Cubic Zr3TiAg4In4 from first principles

Zr3TiAg4In4 was derived from ZrAuIn (F-43m) by replacing Au by Ag, then replacing 25% of the Zr by Ti in an ordered pattern.

Method
HSE06: hybrid DFT (our DFT code), gave the structure
r2SCAN: meta-GGA DFT (our DFT code), relaxed for itself
PET-MAD-S 1.6: machine-learned potential, relaxed for itself
PBEsol: plane-wave DFT (our DFT code), relaxed for itself

Computing times, on virtual CPUs of a shared AMD EPYC server
Method | k-points | One run
HSE06 (our DFT code) | 4×4×4 | 57 s on 4 CPUs
PBEsol (our DFT code) | 4×4×4 | 28 s on 1 CPU
r2SCAN (our DFT code) | 4×4×4 | 38 s on 1 CPU
G0W0@r2SCAN (VASP) | 2×2×2 | not given
PET-MAD-S 1.6 | n/a | under 1 s on 1 CPU
One run is the wall time to compute the 12-atom cell from scratch, at fixed geometry with those k-points, plus any analysis of its bands, orbitals and charges, which differs between methods.

Structure
The crystal is cubic, P-43m (No. 215), with a = 6.426 Å. Its sites are Ti 1a (0, 0, 0); Zr 3c (0, 1/2, 1/2); In 1b (1/2, 1/2, 1/2), 3d (0, 0, 1/2); Ag 4e (0.246, 0.246, 0.246).

Properties
Property | HSE06 | r2SCAN | PET-MAD-S 1.6 | PBEsol
Band gap (eV) | 0.15 | 0.12 | n/a | 0.00
Formation energy (eV/atom) | −0.036 | −0.095 | −0.047 | −0.071
Volume per atom (Å³) | 22.12 | 22.17 | 22.40 | 21.61
Bulk modulus (GPa) | n/a | n/a | 88 | 102
Shear modulus (GPa) | n/a | n/a | 28 | 39
Debye temperature from elasticity (K) | n/a | n/a | 228 | 269

The HSE06 gap is so narrow that the bands may be crossed or inverted.

Stability
At 0 K, HSE06 finds no imaginary vibration at the zone centre. Its HSE06 energy of mixing from ZrAgIn and TiAgIn in the F-43m structure is +8 meV/atom.